Orthorhombic Y2CoZn4Pb4 from first principles

The starting structure is that of Y2CoGa8 (P4/mmm), with Ga replaced by equal parts of Zn and Pb in one ordered arrangement.

PBE: plane-wave DFT (VASP), gave the structure
PET-OMat-S: machine-learned potential, relaxed for itself

Computing times, on virtual CPUs of a shared server
Method | k-points | One run
PBE (VASP) | 7×7×3 | 3.5 min on 8 CPUs
PET-OMat-S | n/a | under 1 s on 1 CPU
One run is the wall time to compute the 11-atom cell from scratch, at fixed geometry with those k-points, plus any analysis of its bands, orbitals and charges, which differs between methods.

A machine-learned potential finds that this structure, once disturbed, distorts and gains at least 5 meV per atom. The density of states is a broadened average over interpolated bands, and can be 20% or more from the value at the Fermi level itself. The properties listed below are for a state with no moment on Co. The k-mesh alone can make changes of about 3% in the density of states, so its trend here is hardly resolved.

The crystal is orthorhombic (Pmm2). Its primitive cell in JSON:
{"lattice_angstrom": [[0.0, -4.4378, 0.0], [0.0, 0.0, 4.5525], [-12.1992, 0.0, 0.0]], "species": ["Co", "Zn", "Zn", "Zn", "Zn", "Y", "Y", "Pb", "Pb", "Pb", "Pb"], "fractional": [[0.0, 0.0, 0.9931], [0.5, 0.0, 0.8826], [0.5, 0.0, 0.0964], [0.0, 0.5, 0.5197], [0.5, 0.5, 0.6899], [0.0, 0.0, 0.6982], [0.0, 0.0, 0.3076], [0.0, 0.5, 0.867], [0.0, 0.5, 0.1145], [0.5, 0.0, 0.5152], [0.5, 0.5, 0.3157]]}

Method | Formation energy (eV/atom) | Volume per atom (Å³) | Bulk modulus (GPa) | Density of states within 0.4 eV of E_F (states/eV per atom)
PBE | −0.142 | 22.41 | n/a | 0.50
PET-OMat-S | −0.152 | 22.37 | 58 | n/a

It has no band gap in PBE.

At 0 K, PET-OMat-S finds it unstable, with imaginary vibration in a supercell of 44 atoms (down to 33i cm⁻¹).